Computed properties of In2AuSb (F-43m)

In2AuSb was derived from Li2AuSb (F-43m) by replacing Li by In.

Method
We optimised the atoms and lattice with plane-wave r2SCAN in VASP, keeping the symmetry. For comparison we relaxed it with PBEsol (VASP) and the machine-learned potential MACE-MPA-0.

Computing times, on virtual CPUs of a shared server
Method | k-points | One run
r2SCAN (VASP) | 10×10×10 | not given
r2SCAN (GPAW) | 10×10×10 | 2.2 min on 4 CPUs
PBEsol (VASP) | 10×10×10 | not given
SCAN (VASP) | 10×10×10 | not given
MACE-MPA-0 | n/a | under 1 s on 1 CPU
One run is the wall time to compute the 4-atom cell from scratch, at fixed geometry with those k-points, plus any analysis of its bands, orbitals and charges, which differs between methods.

A machine-learned potential finds that this structure, once disturbed, distorts and gains at least 127 meV per atom.

Properties
Property | r2SCAN | PBEsol | MACE-MPA-0
Formation energy (eV/atom) | 0.102 | 0.060 | 0.054
Volume per atom (Å³) | 24.44 | 23.45 | 25.12
Highest TO phonon at Γ (cm⁻¹) | n/a | 102 | 90

It has no band gap in r2SCAN.

Stability
At 0 K, PBEsol finds no imaginary vibration at the zone centre, though MACE-MPA-0 finds it unstable against strain. In r2SCAN it is unstable against its elements.

Structure
The crystal is cubic (F-43m). Its primitive cell in fractional coordinates:
a, b, c = 5.171, 5.171, 5.171 Å; α, β, γ = 60°, 60°, 60°
In 0.25 0.25 0.25
In 0.5 0.5 0.5
Sb 0 0 0
Au 0.75 0.75 0.75